MgNiS2 (Fd-3m)

MgNiS2 was built from MnNiS2 (R-3m; itself made from MnS by substitution) by rearranging the Mn and Ni atoms into a pattern of space group Fd-3m, then replacing Mn by Mg.

How was it computed?
Structure relaxed by LDA in our DFT code. Also run on that structure: rVV10 (VASP). Relaxed separately: the machine-learned potential PET-OMat-S.

Computing times, on virtual CPUs of a shared Intel Xeon (Granite Rapids) server
Method | k-points | One run
LDA (our DFT code) | 7×7×7 | 95 s on 2 CPUs
rVV10 (VASP) | 7×7×7 | not given
PET-OMat-S | n/a | under 1 s on 1 CPU
One run is the wall time to compute the 16-atom cell from scratch, at fixed geometry with those k-points, plus any analysis of its bands, orbitals and charges, which differs between methods.

The formation energy's elemental references include the S8 molecule. The spins were started parallel, and another order may lie lower.

Where are the atoms?
The crystal is cubic (Fd-3m). Its primitive cell in fractional coordinates:
a, b, c = 6.91, 6.91, 6.91 Å; α, β, γ = 120°, 90°, 120°
S 0.2638 0.0276 0.7914
S 0.2852 0.5276 0.77
S 0.7424 0.9849 0.77
S 0.7424 0.5276 0.77
S 0.2638 0.0276 0.2487
S 0.2638 0.4849 0.2487
S 0.7424 0.9849 0.2273
S 0.7211 0.4849 0.2487
Mg 0.0031 0.0062 0.5094
Mg 0.0031 0.5062 0.5094
Mg 0.5031 0.0062 0.5094
Mg 0.0031 0.5062 0.0094
Ni 0.5031 0.5062 0.5094
Ni 0.0031 0.0062 0.0094
Ni 0.5031 0.0062 0.0094
Ni 0.5031 0.5062 0.0094

What does the calculation predict?
Property | LDA | PET-OMat-S | rVV10
Formation energy (eV/atom) | −0.826 | −0.708 | n/a
Spin moment per atom (μB) | 0.19 | n/a | 0.41
Volume per atom (Å³) | 14.58 | 15.95 | n/a
Bulk modulus (GPa) | n/a | 81 | n/a

It has no band gap in LDA, and the states at the Fermi level are mainly Ni d and S p.

What is known of its stability?
At 0 K, PET-OMat-S finds no imaginary vibration at the zone centre.